Tetragonal In2CO from first principles

This crystal was built from In2CO (R-3m; itself made from ScN by substitution) by rearranging the C and O atoms into a pattern of space group P4/mmm.

Method
We optimised the atoms and lattice with plane-wave PBE in GPAW, keeping the symmetry. For comparison we relaxed it with the machine-learned potential MACE-MPA-0.

Computing times, on virtual CPUs of a shared server
Method | k-points | One run
PBE (GPAW) | 10×10×7 | 2.2 min on 2 CPUs
MS2 (VASP) | 10×10×7 | not given
MACE-MPA-0 | n/a | under 1 s on 1 CPU
One run is the wall time to compute the 4-atom cell from scratch, at fixed geometry with those k-points, plus any analysis of its bands, orbitals and charges, which differs between methods.

A machine-learned potential finds that this structure, once disturbed, distorts and gains at least 19 meV per atom. The density of states is a broadened average over interpolated bands, and can be 20% or more from the value at the Fermi level itself. The orbitals' densities at the program's own Fermi level add up to more than the PBE density of states. Two such values in three are over 10% too low, and some by half. The formation energy's elemental references include diamond-cubic C. The Fermi velocity is from interpolated bands, which at times puts it 10 to 20% too low.

Structure
The crystal is tetragonal (P4/mmm). Its primitive cell in POSCAR format:
In2CO
1.0
-3.439 0 0
0 -3.439 0
0 0 4.6481
C O In
1 1 2
Direct
0.5 0.5 0.5
0 0 0
0.5 0.5 0
0 0 0.5

Properties
Property | PBE | MACE-MPA-0
Formation energy (eV/atom) | 0.040 | −0.017
Volume per atom (Å³) | 13.74 | 13.70
Bulk modulus (GPa) | n/a | 134
Density of states at E_F (states/eV per atom) | 0.16 | n/a
Mean Fermi velocity (10⁵ m/s) | 7.9 | n/a

It has no band gap in PBE, and the states at the Fermi level are mainly C p and In s.

Stability
At 0 K, MACE-MPA-0 finds it unstable, with imaginary vibration at the zone centre (down to 44i cm⁻¹). In PBE it is unstable against its elements.